Relaxed structures: TiAl

Shear strain was applied to TiAl between [001] and [110]. The strain is the decrease of the right angle between them, in hundredths of a radian. Only the atoms relaxed in the strained cells.

TiAl (P4/mmm), +1.2% shear strain between [001] and [110], relaxed in r2SCAN (our DFT code):
{"group": "C2/m", "cell": {"a": 3.981, "b": 3.981, "c": 4.053, "beta": 90.69}, "sites": [["Al", "2d", 0, 0.5, 0.5], ["Ti", "2a", 0, 0, 0]]}

TiAl (P4/mmm), +1.2% shear strain between [001] and [110], relaxed in PBEsol (our DFT code):
{"group": "C2/m", "cell": {"a": 3.957, "b": 3.957, "c": 4.031, "beta": 90.69}, "sites": [["Al", "2d", 0, 0.5, 0.5], ["Ti", "2a", 0, 0, 0]]}

TiAl (P4/mmm), +1.2% shear strain between [001] and [110], relaxed in OFR2 (VASP):
{"group": "C2/m", "cell": {"a": 3.963, "b": 3.963, "c": 4.04, "beta": 90.69}, "sites": [["Al", "2d", 0, 0.5, 0.5], ["Ti", "2a", 0, 0, 0]]}

TiAl (P4/mmm), +1.2% shear strain between [001] and [110], relaxed in SCAN (VASP):
{"group": "C2/m", "cell": {"a": 3.978, "b": 3.978, "c": 4.05, "beta": 90.69}, "sites": [["Al", "2d", 0, 0.5, 0.5], ["Ti", "2a", 0, 0, 0]]}

TiAl (P4/mmm), +1.2% shear strain between [001] and [110], relaxed in HSE06 (our DFT code):
{"group": "C2/m", "cell": {"a": 3.964, "b": 3.964, "c": 4.078, "beta": 90.69}, "sites": [["Al", "2d", 0, 0.5, 0.5], ["Ti", "2a", 0, 0, 0]]}

TiAl (P4/mmm), +1.2% shear strain between [001] and [110], relaxed in LDA (CP2K):
{"group": "C2/m", "cell": {"a": 3.902, "b": 3.901, "c": 3.995, "beta": 90.69}, "sites": [["Al", "2d", 0, 0.5, 0.5], ["Ti", "2a", 0, 0, 0]]}

TiAl (P4/mmm), +2.4% shear strain between [001] and [110], relaxed in r2SCAN (our DFT code):
{"group": "C2/m", "cell": {"a": 3.981, "b": 3.981, "c": 4.054, "beta": 91.38}, "sites": [["Al", "2d", 0, 0.5, 0.5], ["Ti", "2a", 0, 0, 0]]}

TiAl (P4/mmm), +2.4% shear strain between [001] and [110], relaxed in PBEsol (our DFT code):
{"group": "C2/m", "cell": {"a": 3.957, "b": 3.957, "c": 4.031, "beta": 91.38}, "sites": [["Al", "2d", 0, 0.5, 0.5], ["Ti", "2a", 0, 0, 0]]}

TiAl (P4/mmm), +2.4% shear strain between [001] and [110], relaxed in OFR2 (VASP):
{"group": "C2/m", "cell": {"a": 3.963, "b": 3.963, "c": 4.04, "beta": 91.38}, "sites": [["Al", "2d", 0, 0.5, 0.5], ["Ti", "2a", 0, 0, 0]]}

TiAl (P4/mmm), +2.4% shear strain between [001] and [110], relaxed in SCAN (VASP):
{"group": "C2/m", "cell": {"a": 3.979, "b": 3.978, "c": 4.05, "beta": 91.38}, "sites": [["Al", "2d", 0, 0.5, 0.5], ["Ti", "2a", 0, 0, 0]]}

TiAl (P4/mmm), +2.4% shear strain between [001] and [110], relaxed in HSE06 (our DFT code):
{"group": "C2/m", "cell": {"a": 3.965, "b": 3.964, "c": 4.079, "beta": 91.38}, "sites": [["Al", "2d", 0, 0.5, 0.5], ["Ti", "2a", 0, 0, 0]]}

TiAl (P4/mmm), +2.4% shear strain between [001] and [110], relaxed in LDA (CP2K):
{"group": "C2/m", "cell": {"a": 3.902, "b": 3.901, "c": 3.995, "beta": 91.38}, "sites": [["Al", "2d", 0, 0.5, 0.5], ["Ti", "2a", 0, 0, 0]]}

TiAl (P4/mmm), +3.6% shear strain between [001] and [110], relaxed in r2SCAN (our DFT code):
{"group": "C2/m", "cell": {"a": 3.981, "b": 3.981, "c": 4.054, "beta": 92.06}, "sites": [["Al", "2d", 0, 0.5, 0.5], ["Ti", "2a", 0, 0, 0]]}

TiAl (P4/mmm), +3.6% shear strain between [001] and [110], relaxed in PBEsol (our DFT code):
{"group": "C2/m", "cell": {"a": 3.957, "b": 3.957, "c": 4.031, "beta": 92.06}, "sites": [["Al", "2d", 0, 0.5, 0.5], ["Ti", "2a", 0, 0, 0]]}

TiAl (P4/mmm), +3.6% shear strain between [001] and [110], relaxed in WC (Quantum ESPRESSO):
{"group": "C2/m", "cell": {"a": 3.957, "b": 3.956, "c": 4.033, "beta": 92.06}, "sites": [["Al", "2d", 0, 0.5, 0.5], ["Ti", "2a", 0, 0, 0]]}

TiAl (P4/mmm), +3.6% shear strain between [001] and [110], relaxed in OFR2 (VASP):
{"group": "C2/m", "cell": {"a": 3.964, "b": 3.963, "c": 4.04, "beta": 92.06}, "sites": [["Al", "2d", 0, 0.5, 0.5], ["Ti", "2a", 0, 0, 0]]}

TiAl (P4/mmm), +3.6% shear strain between [001] and [110], relaxed in SCAN (VASP):
{"group": "C2/m", "cell": {"a": 3.979, "b": 3.978, "c": 4.051, "beta": 92.06}, "sites": [["Al", "2d", 0, 0.5, 0.5], ["Ti", "2a", 0, 0, 0]]}

TiAl (P4/mmm), +3.6% shear strain between [001] and [110], relaxed in HSE06 (our DFT code):
{"group": "C2/m", "cell": {"a": 3.965, "b": 3.964, "c": 4.079, "beta": 92.06}, "sites": [["Al", "2d", 0, 0.5, 0.5], ["Ti", "2a", 0, 0, 0]]}

TiAl (P4/mmm), +3.6% shear strain between [001] and [110], relaxed in LDA (CP2K):
{"group": "C2/m", "cell": {"a": 3.902, "b": 3.901, "c": 3.996, "beta": 92.06}, "sites": [["Al", "2d", 0, 0.5, 0.5], ["Ti", "2a", 0, 0, 0]]}
